BaLaFe4O7 (P63mc)

The starting structure is that of BaYCo4O7 (P63mc), with Co replaced by Fe, and Y replaced by La.

VASP relaxed the atoms and the lattice in PBE+U, with PBE PAW potentials (O, Fe_pv, Ba_sv_GW, La), a 520 eV cutoff, Gaussian smearing of 0.05 eV, U = 5.3 eV on Fe d and 4×4×2 k-points along the computed cell's own vectors. r2SCAN was run once at that geometry, with no U, from the same starting spins. The spins are collinear and spin–orbit coupling is left out, so no moment has an orbital part. An atom's moment is the part within a sphere round it, so the atoms' moments needn't add up to the cell's. In a test, such moments on V to Ni lay typically 0.2 to 0.4 μB from measured ordered moments. In a test, a search of spin orders like the one below ended with antiparallel spins for three in four known antiferromagnets, and with parallel ones for seven in eight ferromagnets.

Computing times, on virtual CPUs of a shared Intel Xeon server
Method | k-points | Work | Runs | Total CPU time
PBE+U (VASP) | 4×4×2 | 1 cell of 26 atoms, relaxed | 9 | 17 h
r2SCAN (VASP) | 4×4×2 | 1 cell of 26 atoms, fixed geometry | 1 | 2.7 h
A total includes any relaxation, mostly from another method's geometry, and further runs for band edges, spin states, other properties or references, whose cells and meshes can differ.

A machine-learned potential finds that the relaxed structure, once disturbed, distorts and gains about 20 meV per atom or more. The PBE+U formation energy is against the pure elements, each relaxed by the same method but with no U on Fe. It includes the fitted corrections of Wang et al. (2021) that the Materials Project uses: −0.687 eV for each O and −2.256 eV for each Fe. In a test on known compounds, such values lay typically 0.05 eV per atom from measured enthalpies, and over 0.18 in one case of ten. It doesn't show whether the crystal is stable against other compounds.

The crystal is hexagonal (P63mc). Its 26-atom cell in extended XYZ format, in Å:
26
Lattice="6.6317 0 0 -3.3158 5.7432 0 0 0 10.7881" pbc="T T T"
O 0 5.569 8.329
O -1.507 2.958 8.329
O 1.78 4.856 5.455
O 3.316 3.969 0.061
O 0 0 2.838
O 1.507 2.958 8.329
O 0 0 8.232
O 3.316 0.174 2.935
O 0 1.774 5.455
O -1.78 4.856 5.455
O 4.823 2.785 2.935
O 1.536 0.887 0.061
O 5.095 0.887 0.061
O 1.808 2.785 2.935
Fe 0 0 4.76
Fe -1.632 4.771 7.424
Fe 4.948 0.972 2.03
Fe 1.632 4.771 7.424
Fe 1.684 0.972 2.03
Fe 0 0 10.154
Fe 0 1.944 7.424
Fe 3.316 3.799 2.03
Ba 0 3.829 10.353
Ba 3.316 1.914 4.959
La 0 3.829 4.017
La 3.316 1.914 9.411

Spin moments in μB, in the same order of atoms:
PBE+U: 0.06 0.06 −0.10 −0.10 −0.05 0.06 −0.05 0.06 −0.10 −0.10 0.06 −0.10 −0.10 0.06 −4.15 3.67 3.67 3.67 3.67 −4.15 3.67 3.67 0.00 0.00 0.01 0.01
r2SCAN: 0.17 0.17 −0.05 −0.05 0.10 0.17 0.10 0.17 −0.05 −0.05 0.17 −0.05 −0.05 0.17 −3.75 3.63 3.63 3.63 3.63 −3.75 3.63 3.63 0.00 0.00 0.00 0.00

Net spin moment of the 26-atom cell: PBE+U gives 14.00 μB, r2SCAN gives 15.38 μB
Formation energy: PBE+U gives −2.215 eV/atom
Volume: PBE+U gives 15.80 Å³ per atom

In PBE+U the state given has antiparallel spins that don't cancel, and a gap at the computed k-points. Its spins started with sizes of 5 μB on Fe. The crystal was first relaxed from a start with parallel spins, and two other patterns of signs were then tried at that geometry. The lower lay 63 meV per atom of Fe below the first state, so it was relaxed in its turn and is the one given. The first had parallel spins, with a net moment of 34.00 μB for this cell. An order that wasn't tried may lie lower. The relaxation kept the symmetry of the atoms and their starting spins. Any distortions of under 0.02 Å were then averaged out. r2SCAN reached another spin state than PBE+U did.